Relaxed structures: YTiAu6

One point defect at a time was put into YTiAu6: Y vacancy; Au vacancy (site 2 of 4). The perfect cell has 32 atoms. Its lattice was held, and the atoms relaxed.

A neutral Y vacancy in YTiAu6 (Pmm2), 32-atom cell, relaxed in r2SCAN:
{"group": "Imm2", "cell": {"a": 9.634, "b": 12.299, "c": 9.907}, "sites": [["Au", "4c", 0.2463, 0.5, 0.829], ["Au", "4c", 0.2473, 0, 0.8278], ["Au", "4d", 0, 0.1203, 0.2446], ["Au", "4d", 0, 0.123, 0.7621], ["Au", "4d", 0, 0.2453, 0.9946], ["Au", "4d", 0, 0.2475, 0.4938], ["Au", "4d", 0, 0.3561, 0.2503], ["Au", "4d", 0, 0.3594, 0.7507], ["Au", "8e", 0.2456, 0.1257, 0.0798], ["Au", "8e", 0.2494, 0.1371, 0.5883], ["Ti", "8e", 0.2498, 0.2486, 0.3403], ["Y", "2a", 0, 0, 0.5024], ["Y", "2b", 0, 0.5, 0.0055], ["Y", "2b", 0, 0.5, 0.4972]]}

A neutral Y vacancy in YTiAu6 (Pmm2), 32-atom cell, relaxed in PBEsol:
{"group": "Imm2", "cell": {"a": 9.557, "b": 12.096, "c": 9.852}, "sites": [["Au", "4c", 0.2466, 0.5, 0.8293], ["Au", "4c", 0.2482, 0, 0.8265], ["Au", "4d", 0, 0.1211, 0.2457], ["Au", "4d", 0, 0.1236, 0.7615], ["Au", "4d", 0, 0.2451, 0.9955], ["Au", "4d", 0, 0.2482, 0.4954], ["Au", "4d", 0, 0.3575, 0.2508], ["Au", "4d", 0, 0.361, 0.7512], ["Au", "8e", 0.2451, 0.1248, 0.0797], ["Au", "8e", 0.2496, 0.1366, 0.5876], ["Ti", "8e", 0.25, 0.2489, 0.3395], ["Y", "2a", 0, 0, 0.5026], ["Y", "2b", 0, 0.5, 0.0054], ["Y", "2b", 0, 0.5, 0.4973]]}

A neutral Au vacancy (site 2 of 4) in YTiAu6 (Pmm2), 32-atom cell, relaxed in r2SCAN:
{"group": "Imm2", "cell": {"a": 9.634, "b": 12.299, "c": 9.907}, "sites": [["Au", "2a", 0, 0, 0.5929], ["Au", "2b", 0, 0.5, 0.0908], ["Au", "2b", 0, 0.5, 0.5667], ["Au", "4d", 0, 0.1257, 0.3355], ["Au", "4d", 0, 0.1352, 0.844], ["Au", "4d", 0, 0.3582, 0.3386], ["Au", "4d", 0, 0.3784, 0.8317], ["Au", "8e", 0.2476, 0.1518, 0.996], ["Au", "8e", 0.2489, 0.2514, 0.7423], ["Au", "8e", 0.2493, 0.3814, 0.0007], ["Ti", "4d", 0, 0.2515, 0.5975], ["Ti", "4d", 0, 0.2521, 0.0921], ["Y", "4c", 0.2376, 0, 0.2247], ["Y", "4c", 0.2491, 0.5, 0.2665]]}

A neutral Au vacancy (site 2 of 4) in YTiAu6 (Pmm2), 32-atom cell, relaxed in PBEsol:
{"group": "Imm2", "cell": {"a": 9.557, "b": 12.096, "c": 9.852}, "sites": [["Au", "2a", 0, 0, 0.5908], ["Au", "2b", 0, 0.5, 0.0876], ["Au", "2b", 0, 0.5, 0.569], ["Au", "4d", 0, 0.1265, 0.3375], ["Au", "4d", 0, 0.1329, 0.8438], ["Au", "4d", 0, 0.3604, 0.3379], ["Au", "4d", 0, 0.3773, 0.8316], ["Au", "8e", 0.2484, 0.1482, 0.9968], ["Au", "8e", 0.2489, 0.3794, 0.0006], ["Au", "8e", 0.2493, 0.2514, 0.7431], ["Ti", "4d", 0, 0.2501, 0.5962], ["Ti", "4d", 0, 0.2521, 0.0908], ["Y", "4c", 0.2381, 0, 0.2284], ["Y", "4c", 0.2489, 0.5, 0.2629]]}
